Crystal record: Ti3SbO2 (P-3m1)

This crystal was built from Ti3PO2 (P-3m1) by replacing P by Sb.

How was it computed?
r2SCAN: meta-GGA DFT (our DFT code), gave the structure
HSE06: hybrid DFT (our DFT code), relaxed for itself
PBEsol: plane-wave DFT (Quantum ESPRESSO), relaxed for itself

Computing times, on virtual CPUs of a shared AMD EPYC server
Method | k-points | One run
r2SCAN (our DFT code) | 13×13×4 | 26 s on 1 CPU
r2SCAN (VASP) | 13×13×4 | not given
PBEsol (Quantum ESPRESSO) | 13×13×4 | not given
OFR2 (VASP) | 13×13×4 | not given
r2SCAN+rVV10 (VASP) | 13×13×4 | not given
HSE06 (our DFT code) | 11×11×3 | 66 s on 2 CPUs
HISS (our DFT code) | 11×11×3 | 77 s on 2 CPUs
RPA@r2SCAN (VASP) | n/a | not given
PBEsol+DMFT (w2dynamics) | 20×20×6 | not given
One run is the wall time to compute the 6-atom cell from scratch, at fixed geometry with those k-points, plus any analysis of its bands, orbitals and charges, which differs between methods. The RPA's time for a cell covers about twenty starts of its program, on the primitive cell and several k-meshes, which count as one run. DMFT's k-points and times are for primitive cells, which can have fewer atoms, and one run covers its bands and all the iterations of its loop.

A machine-learned potential finds that this structure, once disturbed, distorts and gains at least 10 meV per atom. HSE06 tends to make a metal's bands too wide and its moments too large, so a GGA is often nearer to measurement. The density of states is a broadened average over interpolated bands, and can be 20% or more from the value at the Fermi level itself.

Where are the atoms?
The crystal is trigonal (P-3m1). Its primitive cell in POSCAR format:
Ti3SbO2
1.0
3.0825 0 0
-1.5412 2.6695 0
0 0 9.3708
O Sb Ti
2 1 3
Direct
0.3333 0.6667 0.8781
0.6667 0.3333 0.1219
0 0 0.5
0 0 0
0.3333 0.6667 0.2523
0.6667 0.3333 0.7477

What does the calculation predict?
Formation energy (eV/atom): r2SCAN gives −1.694, HSE06 gives −1.563, PBEsol gives −1.707
Volume per atom (Å³): r2SCAN gives 12.85, HSE06 gives 12.64, PBEsol gives 12.59
Density of states at E_F (states/eV per atom): r2SCAN gives 0.79, HSE06 gives 0.55, PBEsol gives 0.83
Highest phonon at Γ (cm⁻¹): HSE06 gives 454

It has no band gap in r2SCAN, and the states at the Fermi level are mainly Ti d. It has none in HSE06 or HISS either. Dynamical mean-field theory (PBEsol+DMFT in w2dynamics; U = 4.6 eV and J = 0.57 eV on Ti d; a static U of 8 eV on O p and 2 eV on Sb p) describes the paramagnet at 600 K. Such results depend on U and J, and some true Mott insulators stay metals. The paramagnet is a Fermi liquid. It has a mass enhancement of 1.4 and no large unscreened d moment. These are doubtful, since the loop parted the Ti sites' d counts by 0.3 electrons, which may be an artefact of its fixed density.

What is known of its stability?
At 0 K, the hybrid HISS in our DFT code finds no imaginary vibration at the zone centre, though the machine-learned potential MACE-MPA-0 finds it unstable, with imaginary vibration in a supercell of 24 atoms (down to 130i cm⁻¹). The RPA's numerical error is about 5 meV per atom in a crystal with a clear gap and 15 in one without, or at times three times that, so it doesn't resolve smaller differences. In RPA@r2SCAN (VASP), at the r2SCAN geometry, this crystal's formation energy from the elements is −1.676 eV/atom.